Relaxed structures: Ge4SSe2Te

In Ge4SSe2Te, one Te atom in 4 was replaced by Sb, I or Bi. All runs used one cell of 32 atoms, in which the atoms and the lattice relaxed.

Ge4SSe2Te (Pm), relaxed in r2SCAN+rVV10 (our DFT code):
{"group": "Pm", "cell": {"a": 4.599, "b": 3.836, "c": 11.007, "beta": 90.25}, "sites": [["Ge", "1a", 0.6037, 0, 0.3711], ["Ge", "1a", 0.9256, 0, 0.8717], ["Ge", "1b", 0.1375, 0.5, 0.1276], ["Ge", "1b", 0.3706, 0.5, 0.6151], ["S", "1a", 0.4719, 0, 0.1595], ["Se", "1a", 0.006, 0, 0.6435], ["Se", "1b", 0.9727, 0.5, 0.3502], ["Te", "1b", 0.512, 0.5, 0.8612]]}

Ge4SSe2Te (Pm), relaxed in LDA (CP2K):
{"group": "Pm", "cell": {"a": 4.367, "b": 3.838, "c": 10.623, "beta": 90.35}, "sites": [["Ge", "1a", 0.5988, 0, 0.3752], ["Ge", "1a", 0.9321, 0, 0.8817], ["Ge", "1b", 0.1409, 0.5, 0.1217], ["Ge", "1b", 0.3634, 0.5, 0.6037], ["S", "1a", 0.4913, 0, 0.1546], ["Se", "1a", 0.9868, 0, 0.6432], ["Se", "1b", 0.9864, 0.5, 0.3564], ["Te", "1b", 0.5002, 0.5, 0.8635]]}

Sb substituting for Te in Ge4SSe2Te (Pm), 1 in 4, relaxed in r2SCAN+rVV10 (our DFT code):
32
Lattice="-9.015 0 0.0167 -4.5075 -7.6381 0.0083 4.4902 0 11.1863" pbc="T T T"
Ge -8.369 -5.729 1.436
Ge -3.931 -5.729 1.476
Ge -8.432 -1.897 1.496
Ge -3.924 -1.922 1.487
S -11.39 -7.63 1.823
S -6.858 -3.801 1.815
S -2.374 -3.827 1.806
S -2.35 -0.018 1.807
Se -9.119 -5.729 3.94
Se -4.625 -5.729 3.932
Se -4.62 -1.905 3.943
Se -0.112 -1.914 3.935
Ge -1.816 0 4.145
Ge -10.828 -7.621 4.167
Ge -6.323 -3.819 4.154
Ge -1.813 -3.836 4.15
Ge -7.371 -5.729 6.914
Ge -2.803 -1.876 6.947
Ge -7.311 -1.944 6.955
Ge -2.724 -5.729 7.053
Se -4.467 -3.816 7.116
Se 0.04 -0.003 7.108
Se -0.039 -3.819 7.18
Se -4.547 0 7.189
Ge -4.782 -7.609 9.592
Te -6.703 -5.729 9.645
Ge -4.782 -3.848 9.592
Ge -9.443 -7.623 9.706
Ge -0.428 -3.834 9.69
Te 2.277 -1.957 9.687
Te -2.23 -1.862 9.695
Sb -2.322 -5.729 9.798

Sb substituting for Te in Ge4SSe2Te (Pm), 1 in 4, relaxed in rVV10 (our DFT code):
32
Lattice="-9.0513 0 0.0408 -4.5256 -7.8989 0.0204 4.4787 0 11.412" pbc="T T T"
Ge -8.357 -5.924 1.513
Ge -3.895 -5.924 1.529
Ge -3.891 -1.99 1.548
Ge -8.417 -1.96 1.568
S -11.345 -7.891 1.845
S -2.294 -3.957 1.804
S -6.802 -3.931 1.832
S -2.277 -0.018 1.812
Se -9.081 -5.924 4.103
Se -4.555 -5.924 4.064
Se -4.558 -1.973 4.084
Se -0.032 -1.977 4.064
Ge -6.307 -7.893 4.229
Ge -6.307 -3.955 4.229
Ge -1.789 -3.965 4.21
Ge -10.84 -7.883 4.251
Ge -7.502 -5.924 7.043
Ge -2.901 -1.95 7.097
Ge 1.624 -1.999 7.077
Ge -2.806 -5.924 7.24
Se -4.594 -7.897 7.284
Se -4.594 -3.952 7.284
Se -0.16 -3.943 7.312
Se -4.685 -0.007 7.332
Ge -4.891 -7.857 9.829
Ge -4.891 -3.992 9.829
Te -6.854 -5.924 9.859
Ge -0.489 -3.949 9.889
Te 2.188 -2.026 9.903
Te -2.337 -1.924 9.923
Ge -5.015 0 9.909
Sb -2.388 -5.924 10.057

Sb substituting for Te in Ge4SSe2Te (Pm), 1 in 4, relaxed in LDA (CP2K):
32
Lattice="-8.639 0 0.0196 -4.3195 -7.6245 0.0098 4.2984 0 10.7662" pbc="T T T"
Ge -7.98 -5.718 1.318
Ge -3.733 -5.718 1.36
Ge -8.046 -1.882 1.383
Ge -3.727 -1.93 1.374
S -10.812 -7.613 1.705
S -6.475 -3.792 1.684
S -2.173 -3.824 1.686
S -2.155 -0.02 1.674
Se -8.664 -5.718 3.889
Se -4.352 -5.718 3.853
Se -4.354 -1.903 3.873
Se -0.034 -1.91 3.864
Ge -6.058 -7.617 4.032
Ge -6.058 -3.819 4.032
Ge -1.742 -3.829 4.044
Ge -10.381 -7.608 4.064
Ge -7.145 -5.718 6.502
Ge -7.062 -1.926 6.568
Ge -2.743 -1.887 6.558
Ge -2.65 -5.718 6.681
Se -4.382 -7.619 6.857
Se -4.382 -3.818 6.857
Se -0.144 -3.805 6.927
Se -4.463 -0.008 6.937
Ge -4.604 -7.593 9.337
Te -6.51 -5.718 9.308
Ge -4.604 -3.844 9.337
Te 2.115 -1.946 9.347
Sb -2.251 -5.718 9.427
Ge -0.394 -3.821 9.447
Te -2.204 -1.866 9.357
Ge -9.033 -7.616 9.467

I substituting for Te in Ge4SSe2Te (Pm), 1 in 4, relaxed in r2SCAN+rVV10 (our DFT code):
32
Lattice="-9.1617 0 0.0311 -4.5809 -7.6191 0.0155 4.5438 0 11.0214" pbc="T T T"
Ge -3.858 -5.714 1.369
Ge -8.517 -1.919 1.449
Ge -3.936 -1.89 1.433
Ge -8.54 -5.714 1.477
S -6.978 -7.612 1.826
S -6.978 -3.817 1.826
S -2.366 -3.804 1.78
S -6.947 -0.005 1.796
Se -9.255 -5.714 3.939
Se -4.738 -5.714 3.935
Se -4.687 -1.902 3.911
Se -0.106 -1.907 3.896
Ge -1.803 -3.81 4.115
Ge -6.384 0 4.131
Ge -6.454 -3.755 4.177
Ge -1.873 -0.054 4.161
Ge -3.268 -5.714 6.204
Ge -7.502 -1.893 6.817
Ge -2.921 -1.916 6.801
Ge -7.479 -5.714 6.864
Se -9.174 -7.616 7.146
Se -4.696 -3.763 7.102
Se -0.012 -3.813 7.115
Se -0.115 -0.046 7.086
I -2.24 -5.714 9.503
Te -2.317 -1.927 9.542
Te 2.264 -1.883 9.526
Te -6.908 -5.714 9.599
Ge -4.93 -3.801 9.64
Ge -0.187 -3.715 9.625
Ge -4.768 -0.094 9.64
Ge -0.349 -0.008 9.625

I substituting for Te in Ge4SSe2Te (Pm), 1 in 4, relaxed in rVV10 (our DFT code):
32
Lattice="-9.235 0 0.046 -4.6175 -7.8647 0.023 4.5631 0 11.2657" pbc="T T T"
Ge -3.854 -5.899 1.437
Ge -8.578 -5.899 1.544
Ge -8.558 -1.978 1.515
Ge -3.941 -1.954 1.492
S -11.552 -7.863 1.847
S -6.974 -3.932 1.841
S -2.317 -3.934 1.801
S -2.357 0 1.818
Se -4.67 -1.966 4.041
Se -0.053 -1.966 4.018
Se -9.259 -5.899 4.076
Se -4.74 -5.899 4.052
Ge -6.497 -3.879 4.242
Ge -1.793 -3.932 4.193
Ge -1.88 -0.053 4.219
Ge -6.411 0 4.216
Ge -3.304 -5.899 6.432
Ge -2.994 -1.976 6.944
Ge 1.623 -1.956 6.921
Ge -7.601 -5.899 7.009
Se -0.18 -0.035 7.249
Se -4.798 -3.898 7.272
Se -0.097 -3.931 7.265
Se -4.714 -0.002 7.288
Te 2.223 -1.947 9.748
Te -7.025 -5.899 9.827
I -2.342 -5.899 9.751
Ge -0.236 -3.836 9.832
Te -2.395 -1.985 9.771
Ge -5.016 -3.926 9.874
Ge -4.853 -0.096 9.855
Ge -0.399 -0.006 9.851

I substituting for Te in Ge4SSe2Te (Pm), 1 in 4, relaxed in LDA (CP2K):
32
Lattice="-8.7017 0 0.0361 -4.3508 -7.6215 0.0181 4.3086 0 10.7121" pbc="T T T"
Ge -3.677 -5.716 1.28
Ge -8.148 -5.716 1.404
Ge -8.119 -1.924 1.37
Ge -3.768 -1.887 1.352
S -6.584 -7.616 1.718
S -6.584 -3.817 1.718
S -2.186 -3.797 1.688
S -6.536 -0.014 1.706
Se -4.483 -5.716 3.842
Se -0.07 -1.899 3.844
Se -8.751 -5.716 3.892
Se -4.421 -1.912 3.862
Ge -1.768 -3.802 4.035
Ge -6.192 -3.774 4.072
Ge -6.119 -0.009 4.053
Ge -1.841 -0.036 4.054
Ge -3.048 -5.716 6.115
Ge -7.124 -5.716 6.545
Ge -7.13 -1.907 6.517
Ge -2.779 -1.904 6.499
Se -4.517 -3.772 6.92
Se -0.087 -3.811 6.915
Se -4.438 0 6.933
Se -0.166 -0.039 6.902
Te -6.578 -5.716 9.326
I -2.194 -5.716 9.267
Te -2.229 -1.939 9.285
Te 2.122 -1.871 9.266
Ge -0.096 -3.731 9.444
Ge -4.624 -3.787 9.47
Ge -4.447 -0.08 9.462
Ge -0.273 -0.024 9.452

Bi substituting for Te in Ge4SSe2Te (Pm), 1 in 4, relaxed in r2SCAN+rVV10 (our DFT code):
32
Lattice="-9.0361 0 0.0466 -4.5181 -7.6622 0.0233 4.4631 0 11.2243" pbc="T T T"
Ge -8.47 -5.747 1.544
Ge -3.972 -5.747 1.509
Ge -8.487 -1.906 1.539
Ge -3.969 -1.925 1.516
S -2.417 -3.838 1.828
S -11.453 -7.655 1.875
S -6.937 -3.817 1.882
S -2.419 -0.014 1.858
Se -0.149 -1.916 3.943
Se -9.192 -5.747 4.015
Se -4.663 -5.747 3.962
Se -4.667 -1.915 3.966
Ge -10.897 -7.658 4.219
Ge -6.357 -7.661 4.21
Ge -6.357 -3.832 4.21
Ge -1.861 -3.836 4.172
Ge -7.399 -5.747 6.948
Ge -7.329 -1.933 7.008
Ge -2.811 -1.898 6.985
Se -4.475 -7.655 7.165
Ge -2.725 -5.747 7.152
Se -4.475 -3.838 7.165
Se -0.042 -3.817 7.161
Se -4.56 -0.014 7.185
Ge -4.829 -7.621 9.64
Ge -4.829 -3.872 9.64
Te -6.757 -5.747 9.675
Ge -0.366 -3.785 9.654
Te 2.284 -1.966 9.706
Te -2.234 -1.865 9.73
Ge -4.885 -0.046 9.677
Bi -2.277 -5.747 9.99

Bi substituting for Te in Ge4SSe2Te (Pm), 1 in 4, relaxed in rVV10 (our DFT code):
32
Lattice="-9.0433 0 0.0824 -4.5216 -7.929 0.0412 4.4233 0 11.4495" pbc="T T T"
Ge -8.473 -5.947 1.646
Ge -3.939 -5.947 1.557
Ge -8.468 -1.974 1.618
Ge -3.946 -1.99 1.576
S -2.341 -3.969 1.82
S -11.384 -7.924 1.902
S -6.885 -3.953 1.907
S -2.363 -0.011 1.866
Se -4.588 -5.947 4.09
Se -4.604 -1.986 4.106
Se -0.082 -1.978 4.065
Se -9.144 -5.947 4.191
Ge -1.853 -3.965 4.225
Ge -6.339 -7.922 4.292
Ge -6.339 -3.971 4.292
Ge -6.375 0 4.266
Ge -7.491 -5.947 7.123
Ge -7.412 -1.996 7.201
Ge -2.89 -1.968 7.16
Se -4.583 -7.918 7.325
Se -4.583 -3.975 7.325
Se -0.162 -3.948 7.3
Se -4.684 -0.016 7.342
Ge -2.79 -5.947 7.358
Ge -4.898 -7.874 9.868
Te -6.872 -5.947 9.924
Ge -4.898 -4.02 9.868
Ge -0.433 -3.907 9.862
Te 2.188 -2.04 9.937
Ge -4.954 -0.058 9.903
Te -2.334 -1.924 9.978
Bi -2.349 -5.947 10.277

Bi substituting for Te in Ge4SSe2Te (Pm), 1 in 4, relaxed in LDA (CP2K):
32
Lattice="-8.6574 0 0.0499 -4.3287 -7.6496 0.025 4.2698 0 10.8103" pbc="T T T"
Ge -8.097 -5.737 1.446
Ge -3.785 -5.737 1.395
Ge -8.107 -1.905 1.432
Ge -3.778 -1.92 1.407
S -2.221 -3.833 1.703
S -2.228 -0.013 1.735
S -10.879 -7.641 1.753
S -6.557 -3.812 1.76
Se -4.385 -5.737 3.884
Se -4.401 -1.913 3.892
Se -0.073 -1.912 3.867
Se -8.743 -5.737 3.955
Ge -10.455 -7.645 4.109
Ge -6.089 -7.643 4.098
Ge -6.089 -3.832 4.098
Ge -1.797 -3.829 4.059
Ge -7.141 -5.737 6.568
Ge -7.064 -1.91 6.648
Ge -2.735 -1.915 6.623
Ge -2.648 -5.737 6.785
Se -4.39 -7.634 6.912
Se -4.39 -3.84 6.912
Se -0.134 -3.8 6.888
Se -4.462 -0.025 6.913
Ge -4.648 -7.609 9.396
Te -6.563 -5.737 9.364
Ge -4.648 -3.865 9.396
Ge -0.329 -3.774 9.377
Te 2.118 -1.952 9.388
Te -2.211 -1.873 9.413
Ge -4.658 -0.051 9.402
Bi -2.203 -5.737 9.613
